Relaxed structures: IrCo2Cu2Al

Hydrostatic pressure was applied to IrCo2Cu2Al. The atoms and the lattice relaxed at each pressure.

IrCo2Cu2Al (Imm2), spin-polarized, unstable to distortion according to a learned potential, relaxed in HSE06 (doubtful):
{"group": "Imm2", "cell": {"a": 4.185, "b": 4.97, "c": 7.506}, "sites": [["Al", "2a", 0, 0, 0.3384], ["Co", "2a", 0, 0, 0.667], ["Co", "2b", 0, 0.5, 0.664], ["Cu", "4d", 0, 0.2503, 0], ["Ir", "2b", 0, 0.5, 0.3307]]}

IrCo2Cu2Al (Imm2), at 3 GPa, spin-polarized, relaxed in PBEsol:
{"group": "Imm2", "cell": {"a": 4.115, "b": 4.9, "c": 7.134}, "sites": [["Al", "2a", 0, 0, 0.3357], ["Co", "2a", 0, 0, 0.6714], ["Co", "2b", 0, 0.5, 0.6638], ["Cu", "4d", 0, 0.2511, 0.9993], ["Ir", "2b", 0, 0.5, 0.3307]]}

IrCo2Cu2Al (Imm2), at 3 GPa, spin-polarized, relaxed in HSE06 (doubtful):
{"group": "Imm2", "cell": {"a": 4.159, "b": 4.941, "c": 7.452}, "sites": [["Al", "2a", 0, 0, 0.3379], ["Co", "2a", 0, 0, 0.6656], ["Co", "2b", 0, 0.5, 0.6654], ["Cu", "4d", 0, 0.2503, 0.0001], ["Ir", "2b", 0, 0.5, 0.3311]]}

IrCo2Cu2Al (Imm2), at 6 GPa, spin-polarized, relaxed in PBEsol:
{"group": "Imm2", "cell": {"a": 4.096, "b": 4.878, "c": 7.097}, "sites": [["Al", "2a", 0, 0, 0.3354], ["Co", "2a", 0, 0, 0.6707], ["Co", "2b", 0, 0.5, 0.6645], ["Cu", "4d", 0, 0.2511, 0.9993], ["Ir", "2b", 0, 0.5, 0.3309]]}

IrCo2Cu2Al (Imm2), at 6 GPa, spin-polarized, relaxed in HSE06 (doubtful):
{"group": "Imm2", "cell": {"a": 4.135, "b": 4.914, "c": 7.403}, "sites": [["Al", "2a", 0, 0, 0.3373], ["Co", "2a", 0, 0, 0.6644], ["Co", "2b", 0, 0.5, 0.6666], ["Cu", "4d", 0, 0.2503, 0.0002], ["Ir", "2b", 0, 0.5, 0.3313]]}

IrCo2Cu2Al (Imm2), at 12 GPa, spin-polarized, relaxed in PBEsol:
{"group": "Imm2", "cell": {"a": 4.061, "b": 4.837, "c": 7.031}, "sites": [["Al", "2a", 0, 0, 0.3349], ["Co", "2a", 0, 0, 0.6693], ["Co", "2b", 0, 0.5, 0.6658], ["Cu", "4d", 0, 0.2511, 0.9994], ["Ir", "2b", 0, 0.5, 0.3312]]}

IrCo2Cu2Al (Imm2), at 12 GPa, spin-polarized, relaxed in HSE06 (doubtful):
{"group": "Imm2", "cell": {"a": 4.095, "b": 4.866, "c": 7.315}, "sites": [["Al", "2a", 0, 0, 0.3363], ["Co", "2a", 0, 0, 0.6623], ["Co", "2b", 0, 0.5, 0.6686], ["Cu", "4d", 0, 0.2502, 0.0004], ["Ir", "2b", 0, 0.5, 0.3319]]}
